Relaxed structures: CsGaS2

Films of CsGaS2 with (001) faces were cut to different thicknesses. Each has the bulk's composition, and bare surfaces. The in-plane lattice was held at the bulk's, and all atoms relaxed.

CsGaS2 (C2/c), relaxed in r2SCAN (VASP):
{"group": "C2/c", "cell": {"a": 7.493, "b": 12.333, "c": 5.923, "beta": 112.94}, "sites": [["Cs", "4e", 0, 0.3557, 0.75], ["Ga", "4e", 0, 0.0033, 0.25], ["S", "8f", 0.1795, 0.0995, 0.5939]]}

The (001) surface of CsGaS2 (C2/c), 5.5 Å film, relaxed in r2SCAN (VASP):
8
Lattice="7.2143 -0.0752 0 -3.2584 6.437 0 0 0 17.4723" pbc="T T F"
S -1.934 5.288 6.987
Cs 1.621 6.009 7.023
S 2.617 2.484 7.94
Ga 1.284 0.693 7.98
S -0.242 1.335 9.532
Ga 1.091 3.127 9.493
Cs 4.71 4.173 10.449
S 1.051 4.969 10.486

The (001) surface of CsGaS2 (C2/c), 8.3 Å film, relaxed in r2SCAN (VASP):
12
Lattice="7.2143 -0.0752 0 -3.2584 6.437 0 0 0 20.2307" pbc="T T F"
S -2.292 5.718 6.47
Cs 1.379 5.67 7.161
Ga 0.997 1.015 7.641
S 2.701 2.316 8.252
S -0.543 1.587 9.212
Ga 1.366 2.461 10.115
Cs -2.191 4.673 10.115
S 1.305 4.559 11.018
S 2.086 1.328 11.979
Ga 2.499 3.431 12.589
Cs 5.708 0.954 13.07
S 4.041 4.225 13.761

The (001) surface of CsGaS2 (C2/c), 11.0 Å film, relaxed in r2SCAN (VASP):
16
Lattice="7.2143 -0.0752 0 -3.2584 6.437 0 0 0 22.9891" pbc="T T F"
S -2.153 5.567 6.547
Cs 1.486 5.569 7.201
Ga 1.14 0.889 7.681
S 2.836 2.226 8.243
S -0.396 1.479 9.237
Ga 1.523 2.389 10.12
Cs -2.253 4.538 10.168
S 1.294 4.466 11.01
S 2.268 1.263 11.979
Cs 5.816 1.192 12.821
Ga 2.04 3.34 12.869
S 3.958 4.25 13.752
S 0.727 3.503 14.746
Ga 2.423 4.841 15.308
Cs 2.076 0.16 15.788
S 5.716 0.163 16.443
